Relaxed structures: Cu2GeSe3

The amount of Mo in Cu2GeSe3 was varied, by putting it in place of one Cu atom in cells of 30 and 12 atoms. In each cell the atoms and the lattice relaxed.

Mo substituting for Cu in Cu2GeSe3 (Imm2), 10% Mo, relaxed in r2SCAN (our DFT code):
30
Lattice="-6.0735 5.9086 -2.7686 -6.0732 -5.9066 -2.7652 -8.0977 -0.0015 5.5333" pbc="T T T"
Se -10.011 0.012 -4.169
Cu -10.098 -1.922 -2.744
Cu -10.101 1.953 -2.735
Se -12.153 -2.011 -1.51
Se -8.077 -2.018 -1.46
Se -12.168 1.974 -1.516
Se -8.057 1.961 -1.47
Se -4.08 -2.042 -1.444
Se -4.051 2.045 -1.434
Ge -12.161 -0.009 -0.189
Ge -16.168 0.075 -0.189
Ge -4.097 -0.064 -0.086
Ge -8.098 -0.034 -0.133
Cu -12.195 3.871 -0.052
Cu -8.082 3.896 -0.073
Cu -12.135 -3.908 -0.024
Cu -8.141 -3.947 -0.019
Se -10.128 3.849 1.22
Se -14.164 -3.851 1.311
Se -10.147 -3.8 1.299
Se -14.147 0.019 1.318
Se -2.064 -0.02 1.35
Se -14.157 3.886 1.326
Se -6.141 -0.016 1.402
Se -10.143 0.034 1.475
Ge -14.126 5.865 2.696
Cu -14.168 -1.907 2.765
Cu -14.158 1.959 2.757
Mo -10.124 2.02 2.778
Cu -10.127 -1.957 2.866

Mo substituting for Cu in Cu2GeSe3 (Imm2), 10% Mo, relaxed in PBEsol (our DFT code):
30
Lattice="-6.0168 5.8882 -2.7499 -6.0169 -5.8858 -2.7447 -8.0242 -0.0026 5.4983" pbc="T T T"
Se -9.912 0.01 -4.11
Cu -10.004 -1.912 -2.716
Cu -10.009 1.944 -2.717
Se -12.044 -2.027 -1.512
Se -7.997 -2.037 -1.459
Se -12.06 1.982 -1.52
Se -7.982 1.967 -1.474
Se -4.047 -2.062 -1.442
Se -4.019 2.071 -1.433
Ge -12.038 -0.011 -0.178
Ge -16.02 0.066 -0.217
Ge -4.067 -0.058 -0.091
Ge -8.037 -0.039 -0.121
Cu -12.089 3.848 -0.058
Cu -8.001 3.878 -0.086
Cu -12.015 -3.892 -0.03
Cu -8.075 -3.935 -0.019
Se -10.035 3.789 1.175
Se -14.017 -3.809 1.298
Se -10.054 -3.746 1.286
Se -14.026 0.02 1.331
Se -14.024 3.85 1.312
Se -6.083 -0.019 1.433
Se -2.04 -0.02 1.37
Se -10.054 0.035 1.52
Cu -14.039 -1.89 2.745
Cu -14.028 1.948 2.734
Ge -13.988 5.85 2.679
Mo -10.027 2.029 2.775
Cu -10.036 -1.95 2.865

Mo substituting for Cu in Cu2GeSe3 (Imm2), 10% Mo, relaxed in HSE06 (our DFT code):
30
Lattice="-6.0896 5.9108 -2.7847 -6.0849 -5.9058 -2.7846 -8.1188 0.0031 5.5744" pbc="T T T"
Se -10.062 0.02 -4.257
Cu -10.126 -1.903 -2.759
Cu -6.097 -1.911 -2.773
Cu -10.118 1.957 -2.749
Se -12.171 -1.978 -1.473
Se -12.181 1.972 -1.488
Se -8.077 1.957 -1.451
Se -8.109 -1.988 -1.442
Se -4.087 -2.012 -1.445
Se -4.049 2.005 -1.425
Ge -12.204 0.009 -0.196
Ge -8.101 -0.017 -0.154
Ge -16.211 0.071 -0.162
Ge -4.091 -0.062 -0.104
Cu -8.143 -3.951 0.002
Cu -12.17 -3.92 -0.005
Cu -12.209 3.9 -0.021
Cu -8.099 3.916 -0.035
Se -14.224 -3.896 1.337
Se -10.164 -3.857 1.333
Se -14.177 0.019 1.293
Se -6.145 -0.008 1.345
Se -2.062 -0.015 1.309
Se -14.197 3.922 1.348
Se -10.145 3.892 1.313
Se -10.171 0.037 1.381
Cu -14.195 1.969 2.784
Mo -10.159 1.981 2.79
Cu -10.154 -1.949 2.87
Ge -8.095 -0.042 5.485

Mo substituting for Cu in Cu2GeSe3 (Imm2), 25% Mo, relaxed in r2SCAN (our DFT code):
12
Lattice="1.9507 -6.0884 2.9094 -2.003 -6.0682 -2.8312 3.9929 0.0533 -5.7679" pbc="T T T"
Se 2.023 -8.319 -4.435
Se 2.046 -3.849 -4.389
Ge 2.04 -6.097 -2.977
Mo 1.981 -10.069 -2.768
Cu 1.938 -2.074 -2.757
Se -0.067 -9.942 -1.56
Se -0.038 -6.068 -1.498
Se -0.051 -2.066 -1.496
Se 3.967 -6.084 -1.049
Cu 0.016 -8.028 -0.068
Cu -0.044 -4.058 -0.142
Ge 1.841 -6.086 2.75

Mo substituting for Cu in Cu2GeSe3 (Imm2), 25% Mo, relaxed in PBEsol (our DFT code):
12
Lattice="1.9066 -6.0534 2.8517 -1.9722 -6.0511 -2.8025 3.9785 0.044 -5.7231" pbc="T T T"
Se 2.055 -8.322 -4.429
Se 2.08 -3.835 -4.332
Ge 2.016 -6.089 -2.976
Ge 5.73 -5.992 -3.046
Mo 1.975 -10.035 -2.757
Cu 1.942 -2.073 -2.722
Se -0.073 -9.88 -1.575
Se -0.057 -6.031 -1.485
Se -0.039 -2.073 -1.492
Se 3.904 -6.063 -1.054
Cu -0.063 -4.043 -0.155
Cu 0.012 -7.98 -0.108

Mo substituting for Cu in Cu2GeSe3 (Imm2), 25% Mo, relaxed in HSE06 (our DFT code):
12
Lattice="2.0537 -5.9761 2.8222 -2.1096 -6.0038 -2.8453 4.0799 0.0063 -5.6083" pbc="T T T"
Se 1.993 -8.137 -4.379
Se 2.003 -3.885 -4.31
Ge 2.036 -6.027 -2.934
Mo 2.026 -9.957 -2.789
Cu 1.978 -2.024 -2.71
Se -0.064 -9.942 -1.553
Se -0.09 -5.986 -1.56
Se -0.075 -1.995 -1.481
Se 4.185 -5.948 -1.21
Cu 0.001 -7.95 -0.089
Cu -0.026 -4.001 -0.096
Ge 2.034 -5.997 2.708

Mo substituting for Cu in Cu2GeSe3 (Imm2), 25% Mo, relaxed in LDA (CP2K):
12
Lattice="1.9139 -6.0089 2.8296 -1.9596 -6.0018 -2.784 3.959 0.0358 -5.6727" pbc="T T T"
Se 2.042 -8.235 -4.393
Se 2.07 -3.817 -4.302
Ge 2.009 -6.037 -2.954
Ge 5.741 -5.972 -3.009
Mo 1.975 -9.956 -2.738
Cu 1.933 -2.057 -2.719
Se -0.063 -9.823 -1.543
Se -0.043 -5.988 -1.472
Se -0.033 -2.057 -1.481
Se 3.899 -6.016 -1.072
Cu 0.02 -7.926 -0.095
Cu -0.045 -4.01 -0.142
